Crystal record: Zn5HgSe2Te4 (P3m1)

Zn5HgSe2Te4 was built from Cd5HgSe2Te4 (P3m1; itself made from CdTe by substitution) by replacing Cd by Zn.

Method
VASP relaxed the cell in PBE, with PBE PAW potentials (Zn, Se, Te, Hg), a 450 eV cutoff, Gaussian smearing of 0.02 eV. That geometry also served for the hybrid HSE06 (VASP). A copy was also relaxed with the machine-learned potential PET-MAD-S 1.6 and PBEsol (Quantum ESPRESSO).

Computing times, on virtual CPUs of a shared server
Method | k-points | One run
PBE (VASP) | 7×7×1 | not given
PBEsol (Quantum ESPRESSO) | 7×7×1 | 88 s on 6 CPUs
MS2 (GPAW) | 7×7×1 | not given
HSE06 (VASP) | 4×4×1 | not given
PET-MAD-S 1.6 | n/a | under 1 s on 1 CPU
One run is the wall time to compute the 12-atom cell from scratch, at fixed geometry with those k-points, plus any analysis of its bands, orbitals and charges, which differs between methods.

Spin-orbit coupling is left out of the properties listed below, though the crystal holds Hg and Te.

Structure
The crystal is trigonal (P3m1). Its primitive cell in extended XYZ format, in Å:
12
Lattice="4.3107 0 0 -2.1553 -3.7332 0 0 0 -21.3791" pbc="T T T"
Se 0 0 -15.331
Se 0 0 -0.792
Zn 0 -2.489 -0.066
Zn 0 0 -17.824
Zn 0 -2.489 -14.632
Zn 0 -2.489 -6.901
Zn 0 0 -3.28
Te 0 -2.489 -18.765
Te 0 -2.489 -11.943
Te 0 0 -7.832
Te 0 -2.489 -4.229
Hg 0 0 -10.647

Hg has 4 Te at 2.81 to 2.82 Å.

Stability
At 0 K, PBE finds no imaginary vibration at the zone centre.

Properties
Property | PBE | HSE06 | PET-MAD-S 1.6 | PBEsol
Band gap (eV) | 0.00 | 0.52 | n/a | 0.00
Formation energy (eV/atom) | −0.445 | n/a | −0.573 | −0.386
Volume per atom (Å³) | 28.67 | n/a | 27.64 | 27.05
Bulk modulus (GPa) | 44 | n/a | 48 | n/a
Highest TO phonon at Γ (cm⁻¹) | 217 | n/a | 227 | n/a

It has no band gap in PBE. The force field Stillinger-Weber disagrees on the highest TO phonon at Γ, giving 307 cm⁻¹.